Relaxed structures: La3In3Ga

One point defect at a time was put into La3In3Ga: Ga vacancy; N interstitial. The perfect cell has 28 atoms. Its lattice was held, and the atoms relaxed.

La3In3Ga (P-1), relaxed in r2SCAN:
{"group": "P-1", "cell": {"a": 4.622, "b": 6.442, "c": 15.226, "alpha": 91.4, "beta": 98.73, "gamma": 111.03}, "sites": [["Ga", "2i", 0.344, 0.0614, 0.6256], ["In", "2i", 0.1255, 0.7923, 0.4591], ["In", "2i", 0.2794, 0.7903, 0.7681], ["In", "2i", 0.4719, 0.8661, 0.078], ["La", "2i", 0.0018, 0.7704, 0.2338], ["La", "2i", 0.1871, 0.2962, 0.0774], ["La", "2i", 0.3764, 0.3664, 0.3872]]}

La3In3Ga (P-1), relaxed in PBEsol:
{"group": "P-1", "cell": {"a": 4.517, "b": 6.358, "c": 15.065, "alpha": 82.25, "beta": 81.38, "gamma": 69.19}, "sites": [["Ga", "2i", 0.282, 0.0612, 0.3741], ["In", "2i", 0.3347, 0.7898, 0.5408], ["In", "2i", 0.395, 0.1318, 0.078], ["In", "2i", 0.4896, 0.7878, 0.2325], ["La", "2i", 0.0103, 0.3692, 0.6106], ["La", "2i", 0.1138, 0.6953, 0.0772], ["La", "2i", 0.2331, 0.7676, 0.7663]]}

La3In3Ga (P-1), relaxed in r2SCAN+rVV10:
{"group": "P-1", "cell": {"a": 4.589, "b": 6.411, "c": 15.153, "alpha": 91.54, "beta": 98.71, "gamma": 110.97}, "sites": [["Ga", "2i", 0.3443, 0.0619, 0.6258], ["In", "2i", 0.1259, 0.793, 0.4591], ["In", "2i", 0.2791, 0.7902, 0.7676], ["In", "2i", 0.4722, 0.8668, 0.0778], ["La", "2i", 0.001, 0.7689, 0.2335], ["La", "2i", 0.1884, 0.2987, 0.0777], ["La", "2i", 0.3776, 0.3678, 0.3881]]}

A neutral Ga vacancy in La3In3Ga (P-1), 28-atom cell, relaxed in r2SCAN:
27
Lattice="-6.0126 2.3112 -0.0299 6.0126 6.9337 0.0299 -1.2126 -2.3112 -15.0002" pbc="T T T"
La -2.916 2.313 -13.867
La 3.112 4.621 -13.851
In -0.339 0.002 -13.821
In -0.333 4.616 -13.829
In -2.26 0.004 -11.535
La 0.417 2.313 -11.48
In -2.242 4.619 -11.537
La 0.397 6.929 -11.517
Ga -0.439 -0.015 -9.428
Ga -0.44 4.635 -9.392
La -3.012 2.309 -9.192
La 2.98 4.628 -9.169
In 0.523 2.291 -8.115
In 0.402 6.96 -7.988
In -1.741 -0.068 -6.899
In -1.76 4.718 -6.875
La -4.199 2.312 -5.798
La 1.705 4.625 -5.817
Ga -0.815 2.326 -5.64
La -1.537 -0.003 -3.538
In 1.052 2.328 -3.467
La -1.558 4.612 -3.53
In 1.12 6.904 -3.421
La -4.283 2.314 -1.181
In -0.871 2.312 -1.193
In -0.856 6.928 -1.197
La 1.738 4.607 -1.111

A neutral Ga vacancy in La3In3Ga (P-1), 28-atom cell, relaxed in PBEsol:
27
Lattice="-5.9432 2.2584 -0.0379 5.9432 6.7752 0.0379 -1.2194 -2.2584 -14.8451" pbc="T T T"
In -0.378 -0.002 -13.674
La -2.96 2.257 -13.745
In -0.368 4.514 -13.675
La 2.999 4.515 -13.725
In -2.283 0.002 -11.412
La 0.392 2.26 -11.361
In -2.269 4.515 -11.409
La 0.376 6.772 -11.388
Ga -0.464 -0.011 -9.333
Ga -0.459 4.524 -9.309
La -3.026 2.247 -9.06
La 2.904 4.533 -9.025
In 0.522 2.241 -8.031
In 0.405 6.798 -7.902
In -1.743 -0.067 -6.824
In -1.753 4.607 -6.814
La -4.119 2.28 -5.771
La 1.718 4.506 -5.782
Ga -0.782 2.272 -5.564
La -1.516 -0.023 -3.517
La -1.554 4.521 -3.496
In 1.065 2.284 -3.425
In 1.122 6.741 -3.412
La -4.182 2.267 -1.159
In -0.849 2.259 -1.197
In -0.821 6.768 -1.194
La 1.773 4.5 -1.069

A neutral Ga vacancy in La3In3Ga (P-1), 28-atom cell, relaxed in r2SCAN+rVV10:
27
Lattice="-5.9857 2.2947 -0.0366 5.9857 6.8842 0.0366 -1.2241 -2.2947 -14.9284" pbc="T T T"
In -0.362 0.001 -13.755
La -2.936 2.296 -13.804
In -0.353 4.584 -13.761
La 3.066 4.588 -13.78
In -2.27 0.004 -11.477
In -2.253 4.585 -11.477
La 0.384 6.88 -11.46
La 0.403 2.296 -11.428
Ga -0.452 -0.014 -9.384
Ga -0.453 4.6 -9.354
La -3.023 2.288 -9.133
La 2.942 4.599 -9.106
In 0.506 2.276 -8.077
In 0.373 6.907 -7.936
In -1.739 -0.062 -6.866
In -1.757 4.678 -6.847
La -4.175 2.297 -5.791
La 1.711 4.591 -5.799
Ga -0.807 2.311 -5.607
La -1.53 -0.012 -3.526
In 1.053 2.312 -3.452
La -1.555 4.587 -3.515
In 1.12 6.855 -3.411
La -4.247 2.3 -1.179
In -0.862 2.295 -1.192
In -0.844 6.878 -1.192
La 1.747 4.573 -1.101

A neutral N interstitial in La3In3Ga (P-1), 28-atom cell, relaxed in r2SCAN:
29
Lattice="-6.0126 2.3112 -0.0299 6.0126 6.9337 0.0299 -1.2126 -2.3112 -15.0002" pbc="T T T"
In -0.294 0.06 -13.852
La -2.901 2.326 -13.817
In -0.189 4.57 -13.785
La 3.138 4.615 -13.764
La -5.466 0.015 -11.537
In -2.099 0.017 -11.508
La 0.565 2.302 -11.452
In -2.074 4.613 -11.518
Ga -0.353 -0.006 -9.314
Ga -0.333 4.637 -9.333
La -2.806 2.341 -9.19
La 3.204 4.595 -9.154
In 0.845 6.919 -8.212
In 0.69 2.342 -8.116
In -1.921 -0.03 -6.904
In -1.827 4.64 -6.868
La -4.396 2.34 -5.881
Ga -0.635 6.939 -5.873
Ga -0.894 2.289 -5.755
La 1.708 4.582 -5.484
In 0.626 2.084 -3.495
N 2.971 4.594 -3.501
La -1.851 4.889 -3.494
La 4.084 6.668 -3.46
In 0.791 7.191 -3.486
La 1.706 4.582 -1.465
La -4.406 2.346 -1.128
In -1.047 2.315 -1.139
In -0.831 6.919 -1.01

A neutral N interstitial in La3In3Ga (P-1), 28-atom cell, relaxed in PBEsol:
29
Lattice="-5.9432 2.2584 -0.0379 5.9432 6.7752 0.0379 -1.2194 -2.2584 -14.8451" pbc="T T T"
In -0.324 0.095 -13.705
La -2.94 2.269 -13.68
In -0.224 4.42 -13.659
La 3.053 4.518 -13.595
La -5.412 0.012 -11.44
In -2.108 0.029 -11.375
In -2.078 4.496 -11.406
La 0.564 2.246 -11.315
Ga -0.329 4.527 -9.264
Ga -0.338 -0.007 -9.227
La -2.819 2.295 -9.083
La 3.136 4.485 -9.064
In 0.814 6.745 -8.118
In 0.652 2.301 -8
In -1.9 -0.024 -6.844
In -1.817 4.535 -6.81
La -4.302 2.277 -5.898
Ga -0.662 6.788 -5.782
Ga -0.909 2.24 -5.62
La 1.677 4.489 -5.46
In 0.729 1.929 -3.455
N 2.895 4.497 -3.476
La -1.837 4.748 -3.467
La 4.011 6.565 -3.423
In 0.784 7.099 -3.444
La 1.689 4.486 -1.45
In -0.991 2.256 -1.151
La -4.28 2.276 -1.059
In -0.861 6.781 -1.014

A neutral N interstitial in La3In3Ga (P-1), 28-atom cell, relaxed in r2SCAN+rVV10:
29
Lattice="-5.9857 2.2947 -0.0366 5.9857 6.8842 0.0366 -1.2241 -2.2947 -14.9284" pbc="T T T"
In -0.315 0.067 -13.786
La -2.923 2.309 -13.749
In -0.209 4.527 -13.726
La 3.099 4.582 -13.69
La -5.449 0.015 -11.494
In -2.076 4.578 -11.463
In -2.105 0.019 -11.448
La 0.56 2.284 -11.396
Ga -0.354 -0.006 -9.273
Ga -0.334 4.603 -9.296
La -2.817 2.327 -9.142
La 3.171 4.56 -9.103
In 0.825 6.867 -8.169
In 0.664 2.327 -8.067
In -1.911 -0.028 -6.874
In -1.817 4.606 -6.84
La -4.365 2.322 -5.873
Ga -0.646 6.891 -5.837
Ga -0.903 2.274 -5.704
La 1.699 4.553 -5.472
In 0.646 2.053 -3.478
N 2.946 4.564 -3.486
La -1.848 4.837 -3.48
In 0.779 7.15 -3.47
La 4.056 6.639 -3.436
La 1.698 4.552 -1.448
La -4.371 2.324 -1.121
In -1.033 2.3 -1.139
In -0.84 6.871 -1.011
